Relaxed structures: GaAlN2

Shear strain was applied to GaAlN2 between [010] and [001]. The strain is the decrease of the right angle between them, in hundredths of a radian. Indices refer to the conventional cell of the ordered crystal (Pmmn). On the cubic axes of the simpler crystal in which Al and Ga aren't told apart, [001] is of the type <110> and [010] is of the type <100>. Only the atoms relaxed in the strained cells.

GaAlN2 (Pmmn), relaxed in r2SCAN (VASP):
{"group": "Pmmn", "origin": 2, "cell": {"a": 2.922, "b": 4.128, "c": 5.855}, "sites": [["Al", "2b", 0.25, 0.75, 0.8782], ["Ga", "2b", 0.25, 0.75, 0.3724], ["N", "2a", 0.25, 0.25, 0.3658], ["N", "2a", 0.25, 0.25, 0.8837]]}

GaAlN2 (Pmmn), relaxed in WC (Quantum ESPRESSO):
{"group": "Pmmn", "origin": 2, "cell": {"a": 2.933, "b": 4.14, "c": 5.873}, "sites": [["Al", "2b", 0.25, 0.75, 0.8778], ["Ga", "2b", 0.25, 0.75, 0.3726], ["N", "2a", 0.25, 0.25, 0.3661], ["N", "2a", 0.25, 0.25, 0.8833]]}

GaAlN2 (Pmmn), relaxed in OFR2 (VASP):
{"group": "Pmmn", "origin": 2, "cell": {"a": 2.928, "b": 4.13, "c": 5.862}, "sites": [["Al", "2b", 0.25, 0.75, 0.878], ["Ga", "2b", 0.25, 0.75, 0.3729], ["N", "2a", 0.25, 0.25, 0.3662], ["N", "2a", 0.25, 0.25, 0.8831]]}

GaAlN2 (Pmmn), +1.5% shear strain between [010] and [001], relaxed in r2SCAN (VASP):
{"group": "P2_1/m", "cell": {"a": 4.128, "b": 2.922, "c": 5.855, "beta": 90.86}, "sites": [["Al", "2e", 0.25, 0.75, 0.8782], ["Ga", "2e", 0.2501, 0.75, 0.3724], ["N", "2e", 0.2497, 0.25, 0.6342], ["N", "2e", 0.2503, 0.25, 0.1163]]}

GaAlN2 (Pmmn), +1.5% shear strain between [010] and [001], relaxed in PBEsol (VASP):
{"group": "P2_1/m", "cell": {"a": 4.13, "b": 2.927, "c": 5.861, "beta": 90.86}, "sites": [["Al", "2e", 0.25, 0.75, 0.8778], ["Ga", "2e", 0.25, 0.75, 0.3725], ["N", "2e", 0.2498, 0.25, 0.6338], ["N", "2e", 0.2502, 0.25, 0.1167]]}

GaAlN2 (Pmmn), +1.5% shear strain between [010] and [001], relaxed in OFR2 (VASP):
{"group": "P2_1/m", "cell": {"a": 4.13, "b": 2.928, "c": 5.862, "beta": 90.86}, "sites": [["Al", "2e", 0.25, 0.75, 0.878], ["Ga", "2e", 0.2501, 0.75, 0.3729], ["N", "2e", 0.2498, 0.25, 0.6338], ["N", "2e", 0.2502, 0.25, 0.1169]]}

GaAlN2 (Pmmn), +3% shear strain between [010] and [001], relaxed in r2SCAN (VASP):
{"group": "P2_1/m", "cell": {"a": 4.128, "b": 2.922, "c": 5.855, "beta": 91.72}, "sites": [["Al", "2e", 0.25, 0.75, 0.8782], ["Ga", "2e", 0.2501, 0.75, 0.3724], ["N", "2e", 0.2495, 0.25, 0.6343], ["N", "2e", 0.2505, 0.25, 0.1163]]}

GaAlN2 (Pmmn), +3% shear strain between [010] and [001], relaxed in PBEsol (VASP):
{"group": "P2_1/m", "cell": {"a": 4.131, "b": 2.927, "c": 5.861, "beta": 91.72}, "sites": [["Al", "2e", 0.2499, 0.75, 0.8778], ["Ga", "2e", 0.25, 0.75, 0.3725], ["N", "2e", 0.2496, 0.25, 0.6339], ["N", "2e", 0.2505, 0.25, 0.1167]]}

GaAlN2 (Pmmn), +3% shear strain between [010] and [001], relaxed in OFR2 (VASP):
{"group": "P2_1/m", "cell": {"a": 4.131, "b": 2.928, "c": 5.862, "beta": 91.72}, "sites": [["Al", "2e", 0.25, 0.75, 0.878], ["Ga", "2e", 0.2501, 0.75, 0.3729], ["N", "2e", 0.2495, 0.25, 0.6339], ["N", "2e", 0.2505, 0.25, 0.1169]]}

GaAlN2 (Pmmn), +4.5% shear strain between [010] and [001], relaxed in r2SCAN (VASP):
{"group": "P2_1/m", "cell": {"a": 4.129, "b": 2.922, "c": 5.856, "beta": 92.58}, "sites": [["Al", "2e", 0.25, 0.75, 0.8782], ["Ga", "2e", 0.25, 0.75, 0.3724], ["N", "2e", 0.2493, 0.25, 0.6343], ["N", "2e", 0.2508, 0.25, 0.1163]]}

GaAlN2 (Pmmn), +4.5% shear strain between [010] and [001], relaxed in PBEsol (VASP):
{"group": "P2_1/m", "cell": {"a": 4.131, "b": 2.927, "c": 5.862, "beta": 92.58}, "sites": [["Al", "2e", 0.2499, 0.75, 0.8778], ["Ga", "2e", 0.25, 0.75, 0.3725], ["N", "2e", 0.2493, 0.25, 0.6339], ["N", "2e", 0.2507, 0.25, 0.1167]]}

GaAlN2 (Pmmn), +4.5% shear strain between [010] and [001], relaxed in WC (Quantum ESPRESSO):
{"group": "P2_1/m", "cell": {"a": 4.141, "b": 2.933, "c": 5.875, "beta": 92.58}, "sites": [["Al", "2e", 0.2499, 0.75, 0.8778], ["Ga", "2e", 0.25, 0.75, 0.3727], ["N", "2e", 0.2493, 0.25, 0.634], ["N", "2e", 0.2508, 0.25, 0.1167]]}

GaAlN2 (Pmmn), +4.5% shear strain between [010] and [001], relaxed in OFR2 (VASP):
{"group": "P2_1/m", "cell": {"a": 4.131, "b": 2.928, "c": 5.863, "beta": 92.58}, "sites": [["Al", "2e", 0.2499, 0.75, 0.878], ["Ga", "2e", 0.2501, 0.75, 0.3729], ["N", "2e", 0.2493, 0.25, 0.6339], ["N", "2e", 0.2507, 0.25, 0.1169]]}
